Crystal record: CoNiCd2 (P4/mmm)

This crystal was modelled from CoNiZn2 (P4/mmm) by replacing Zn by Cd.

We optimised the atoms and lattice with plane-wave r2SCAN in our DFT code, keeping the symmetry. For comparison we relaxed it with the hybrid HSE06 (our DFT code), PBEsol (our DFT code) and the machine-learned potential SevenNet-0.

Computing times, on virtual CPUs of a shared AMD EPYC server
Method | k-points | One run
r2SCAN (our DFT code) | 10×10×14 | 61 s on 1 CPU
r2SCAN (VASP) | 10×10×14 | not given
PBEsol (our DFT code) | 10×10×14 | 38 s on 1 CPU
rSCAN (VASP) | 10×10×14 | not given
r2SCAN+SOC (VASP) | 10×10×14 | not given
OFR2 (VASP) | 10×10×14 | not given
HSE06 (our DFT code) | 8×8×11 | 48 s on 4 CPUs
RPA@PBEsol (VASP) | n/a | not given
SevenNet-0 | n/a | under 1 s on 1 CPU
PBEsol+DMFT (w2dynamics) | 20×14×14 | not given
One run is the wall time to compute the 4-atom cell from scratch, at fixed geometry with those k-points, plus any analysis of its bands, orbitals and charges, which differs between methods. The RPA's time for a cell covers about twenty starts of its program, on the primitive cell and several k-meshes, which count as one run. DMFT's k-points and times are for primitive cells, which can have fewer atoms, and one run covers its bands and all the iterations of its loop.

A machine-learned potential finds that this structure, once disturbed, distorts and gains at least 11 meV per atom. The properties listed below are for a state with no moment on Co or Ni. The Fermi velocity is from interpolated bands, which at times puts it 10 to 20% too low. HSE06 tends to make a metal's bands too wide and its moments too large, so a GGA is often nearer to measurement. The density of states is a broadened average over interpolated bands, and can be 20% or more from the value at the Fermi level itself.

The crystal is tetragonal (P4/mmm). Its primitive cell in extended XYZ format, in Å:
4
Lattice="4.3105 0 0 0 4.3105 0 0 0 3.1237" pbc="T T T"
Co 0 0 0
Ni 2.155 2.155 0
Cd 0 2.155 1.562
Cd 2.155 0 1.562

At 0 K, r2SCAN finds no imaginary vibration at the zone centre, though SevenNet-0 finds it unstable, with imaginary vibration at the zone centre (down to 53i cm⁻¹). In r2SCAN it is unstable against its elements. The RPA's numerical error is about 5 meV per atom in a crystal with a clear gap and 15 in one without (40 in a magnetic metal), or at times three times that, so it doesn't resolve smaller differences. Its formation energies count from magnetic elements whose own energies can be 0.1 to 0.2 eV per atom off. In RPA@PBEsol (VASP), at the r2SCAN geometry and so with some strain energy, this crystal's formation energy from the elements is 0.192 eV/atom.

Property | r2SCAN | HSE06 | PBEsol | SevenNet-0
Formation energy (eV/atom) | 0.323 | 0.415 | 0.214 | 0.249
Volume per atom (Å³) | 14.51 | 14.69 | 14.24 | 15.20
Bulk modulus (GPa) | n/a | 124 | 143 | n/a
Density of states at E_F (states/eV per atom) | 0.74 | 0.40 | 0.81 | n/a
Shear modulus (GPa) | n/a | 59 | 55 | n/a
Debye temperature from elasticity (K) | n/a | 334 | 323 | n/a
Highest phonon at Γ (cm⁻¹) | 228 | 221 | 233 | 207
Mean Fermi velocity (10⁵ m/s) | 2.7 | 4.9 | 2.5 | n/a

It has no band gap in r2SCAN, and the states at the Fermi level are mainly Co d and Ni d. It has none in HSE06 either. Dynamical mean-field theory (PBEsol+DMFT in w2dynamics; U = 7.3 eV and J = 0.88 eV on Co d; U = 8.5 eV and J = 0.93 eV on Ni d) describes the paramagnet at 600 K. Such results depend on U and J. The paramagnet is a Fermi liquid. It has a mass enhancement of 2.1 and no large unscreened d moment.